Relaxed structures: HfTiSSe3

One point defect at a time was put into a sheet of HfTiSSe3: S vacancy; Ti vacancy; Ti-on-Hf antisite. The perfect cell has 36 atoms. Its lattice was held, and the atoms relaxed.

A neutral S vacancy in a sheet of HfTiSSe3, 36-atom cell, relaxed in r2SCAN:
35
Lattice="12.6042 0 0 -6.3021 10.9288 0 0 0 16.2216" pbc="T T F"
Se -1.144 5.409 6.492
Se 5.158 5.519 6.492
Se 11.459 1.744 6.573
Se 5.039 1.873 6.56
Se -1.263 9.056 6.56
Se 5.157 9.185 6.573
S 8.355 0 6.734
S 8.421 3.62 6.687
S 2.119 7.309 6.687
S 2.176 3.651 6.801
S -4.126 7.278 6.801
Hf 6.219 0 8.038
Hf 6.335 3.712 8.026
Hf 0.033 7.217 8.026
Ti 9.28 1.841 8.086
Hf 0.007 3.609 8.057
Ti 9.418 5.337 8.089
Ti 3.116 5.592 8.089
Hf 6.309 7.32 8.057
Ti 2.978 9.088 8.086
Hf 12.235 0 8.34
Ti 3.25 2.178 8.326
Ti -3.052 8.751 8.326
Se 3.985 0 9.477
Se 1.091 1.779 9.624
Se 10.421 3.621 9.624
Se 4.118 7.308 9.624
Se -5.211 9.15 9.624
Se 7.306 1.826 9.659
Se 4.21 3.801 9.75
Se 1.05 5.469 9.675
Se 7.352 5.459 9.675
Se -2.093 7.128 9.75
Se 1.004 9.103 9.659
Se 10.23 0 9.775

A neutral S vacancy in a sheet of HfTiSSe3, 36-atom cell, relaxed in PBEsol:
35
Lattice="12.3442 0 0 -6.1721 10.6957 0 0 0 16.2216" pbc="T T F"
Se 11.218 1.703 6.55
Se 4.919 1.829 6.538
Se -1.122 5.287 6.46
Se 5.05 5.409 6.46
Se -1.253 8.867 6.538
Se 5.046 8.993 6.55
S 8.184 0 6.711
S 8.264 3.544 6.657
S 2.092 7.152 6.657
S 2.148 3.569 6.788
S -4.024 7.126 6.788
Hf 6.072 0 8.047
Hf 6.203 3.636 8.019
Hf 0.031 7.06 8.019
Ti 9.078 1.794 8.068
Hf 0.007 3.528 8.062
Ti 9.229 5.229 8.073
Ti 3.057 5.467 8.073
Hf 6.179 7.168 8.062
Ti 2.905 8.901 8.068
Hf 11.983 0 8.341
Ti 3.185 2.122 8.334
Ti -2.987 8.574 8.334
Se 3.91 0 9.541
Se 10.196 3.544 9.641
Se 4.024 7.151 9.641
Se 1.071 1.745 9.667
Se 7.164 1.789 9.678
Se 7.205 5.338 9.696
Se 1.033 5.357 9.696
Se 0.992 8.907 9.678
Se -5.102 8.951 9.667
Se 9.995 0 9.789
Se 4.125 3.738 9.766
Se -2.047 6.958 9.766

A neutral Ti vacancy in a sheet of HfTiSSe3, 36-atom cell, relaxed in r2SCAN:
35
Lattice="12.6042 0 0 -6.3021 10.9288 0 0 0 16.2216" pbc="T T F"
Se 5.14 5.444 6.502
Se -1.162 9.127 6.502
Se 11.425 1.821 6.596
Se -1.186 5.494 6.632
Se 5.116 9.078 6.632
S 8.314 0.133 6.685
S 8.314 3.51 6.685
S 2.04 3.81 6.705
S 8.427 7.175 6.731
S 2.125 7.397 6.731
S -4.263 10.761 6.705
Se 4.941 1.821 6.823
Ti 9.259 5.199 7.854
Ti 2.993 5.45 7.86
Ti -3.309 9.121 7.86
Ti 2.957 9.373 7.854
Hf 6.201 0.059 8.125
Hf 6.201 3.584 8.125
Hf 6.325 7.233 8.068
Hf 0.023 7.338 8.068
Hf 0.086 0.04 8.182
Ti 9.501 1.821 8.196
Hf 0.086 3.603 8.182
Se 10.352 3.675 9.611
Se 7.538 5.44 9.62
Se 1.236 9.132 9.62
Se 4.05 10.896 9.611
Se 1.033 1.821 9.741
Se 0.994 5.544 9.684
Se 7.296 9.028 9.684
Se 7.256 1.821 9.759
Se 4.201 4.343 9.851
Se 4.291 6.728 9.878
Se -2.011 7.844 9.878
Se -2.101 10.228 9.851

A neutral Ti vacancy in a sheet of HfTiSSe3, 36-atom cell, relaxed in PBEsol:
35
Lattice="12.3442 0 0 -6.1721 10.6957 0 0 0 16.2216" pbc="T T F"
Se 5.033 5.322 6.472
Se -1.139 8.939 6.472
Se 11.175 1.783 6.586
Se -1.151 5.351 6.576
Se 5.021 8.91 6.576
S 8.157 0.123 6.704
S 8.157 3.442 6.704
S 2.024 3.677 6.715
S 8.254 7.021 6.686
S 2.081 7.24 6.686
S -4.148 10.584 6.715
Se 4.799 1.783 6.823
Ti 2.943 5.348 7.846
Ti -3.229 8.913 7.846
Ti 9.093 5.126 7.89
Ti 2.921 9.135 7.89
Hf 6.186 7.095 8.042
Hf 0.014 7.166 8.042
Hf 6.08 0.052 8.137
Hf 6.08 3.513 8.137
Hf 0.079 0.036 8.183
Ti 9.298 1.783 8.212
Hf 0.079 3.53 8.183
Se 7.37 5.349 9.649
Se 1.198 8.911 9.649
Se 10.137 3.61 9.655
Se 0.982 5.433 9.698
Se 7.154 8.828 9.698
Se 3.965 10.651 9.655
Se 1.034 1.783 9.771
Se 7.104 1.783 9.801
Se 4.16 6.674 9.841
Se -2.013 7.587 9.841
Se 4.102 4.271 9.854
Se -2.07 9.99 9.854

A neutral Ti-on-Hf antisite in a sheet of HfTiSSe3, 36-atom cell, relaxed in r2SCAN:
36
Lattice="12.6042 0 0 -6.3021 10.9288 0 0 0 16.2216" pbc="T T F"
Se 11.424 1.82 6.541
Se -1.169 5.475 6.543
Se 5.134 5.453 6.543
Se 5.122 9.109 6.541
Se 5.169 1.752 6.58
Se -1.134 9.177 6.58
S 2.125 0 6.785
S 8.344 0 6.817
S 2.126 3.637 6.789
S 8.418 3.638 6.785
S -4.176 7.292 6.789
S 2.115 7.29 6.785
Ti 6.265 0 8.11
Hf 12.573 0 8.092
Ti 3.098 1.815 8.103
Ti 9.352 1.801 8.099
Hf -0.036 3.642 8.095
Hf 6.266 3.62 8.094
Ti 3.076 5.469 8.111
Ti 9.378 5.46 8.111
Hf -0.036 7.309 8.094
Hf 6.266 7.287 8.095
Ti -3.204 9.114 8.103
Ti 3.05 9.128 8.099
Se 4.181 0 9.612
Se 10.398 0 9.641
Se 4.107 3.638 9.648
Se 10.4 3.634 9.642
Se -2.195 7.291 9.648
Se 4.097 7.295 9.642
Se 1.057 1.818 9.688
Se 7.314 1.759 9.658
Se 1.043 5.476 9.688
Se 7.345 5.453 9.688
Se -5.245 9.111 9.688
Se 1.012 9.169 9.658

A neutral Ti-on-Hf antisite in a sheet of HfTiSSe3, 36-atom cell, relaxed in PBEsol:
36
Lattice="12.3442 0 0 -6.1721 10.6957 0 0 0 16.2216" pbc="T T F"
Se 11.182 1.781 6.515
Se 5.023 5.336 6.515
Se -1.149 5.36 6.515
Se 5.01 8.915 6.515
Se 5.058 1.71 6.551
Se -1.114 8.986 6.551
S 2.088 0 6.767
S 8.174 0 6.799
S 2.089 3.558 6.771
S 8.249 3.56 6.764
S -4.083 7.138 6.771
S 2.077 7.135 6.764
Ti 6.138 0 8.105
Hf 12.312 0 8.094
Ti 3.036 1.772 8.101
Ti 9.159 1.763 8.096
Hf 6.135 3.539 8.094
Hf -0.038 3.565 8.096
Ti 3.011 5.35 8.1
Ti 9.183 5.346 8.1
Hf 6.134 7.131 8.096
Hf -0.037 7.156 8.094
Ti -3.136 8.923 8.101
Ti 2.987 8.932 8.096
Se 4.098 0 9.635
Se 10.178 0 9.667
Se 7.165 1.718 9.685
Se 1.04 1.78 9.717
Se 4.02 3.559 9.672
Se 10.181 3.557 9.666
Se 7.197 5.336 9.715
Se 1.025 5.36 9.715
Se -2.152 7.137 9.672
Se 4.009 7.139 9.666
Se -5.133 8.916 9.717
Se 0.993 8.978 9.685
